CaGeMoO6 (P312)

This crystal was built from SrGeMoO6 (P312; itself made from PbAs2O6 by substitution) by replacing Sr by Ca.

The geometry is from PBE (GPAW, 800 eV cutoff) under symmetry constraints. Single-point runs followed with the hybrid HSE03 (VASP) and r2SCAN (VASP). Values from the machine-learned potential PET-MAD-S 1.6 follow a separate relaxation.

Computing times, on virtual CPUs of a shared server
Method | k-points | One run
PBE (GPAW) | 6×6×5 | 5.4 min on 2 CPUs
r2SCAN (VASP) | 6×6×5 | not given
HSE03 (VASP) | 3×3×3 | not given
PET-MAD-S 1.6 | n/a | under 1 s on 1 CPU
One run is the wall time to compute the 9-atom cell from scratch, at fixed geometry with those k-points, plus any analysis of its bands, orbitals and charges, which differs between methods.

Property | Method and value
Band gap (eV) | PBE gives 1.87, HSE03 gives 2.93, r2SCAN gives 2.24
Formation energy (eV/atom) | PBE gives −2.114
Volume per atom (Å³) | PBE gives 12.76, PET-MAD-S 1.6 gives 12.29
Bulk modulus (GPa) | PBE gives 103, PET-MAD-S 1.6 gives 115
Harmonic-mean electron mass (m_e) | PBE gives 0.795, r2SCAN gives 0.837
Shear modulus (GPa) | PBE gives 44, PET-MAD-S 1.6 gives 50
Debye temperature from elasticity (K) | PBE gives 449, PET-MAD-S 1.6 gives 476

In PBE the gap is indirect; the valence edge is mainly O p; the conduction edge is mainly Mo d.

At 0 K, PBE finds it unstable, with imaginary vibration at the zone centre (down to 45i cm⁻¹).

The crystal is trigonal (P312). Its primitive cell in extended XYZ format, in Å:
9
Lattice="5.1079 0 0 -2.5539 4.4235 0 0 0 5.0806" pbc="T T T"
O 3.511 0.195 3.607
O 3.183 2.943 3.607
O 0.968 1.285 3.607
O 1.925 2.943 1.474
O 1.597 0.195 1.474
O 4.14 1.285 1.474
Ge 2.554 1.475 2.54
Ca 0 2.949 0
Mo 0 0 2.54

Ca has 6 O at 2.42 Å; Ge has 6 O at 1.92 Å; Mo has 6 O at 1.93 Å.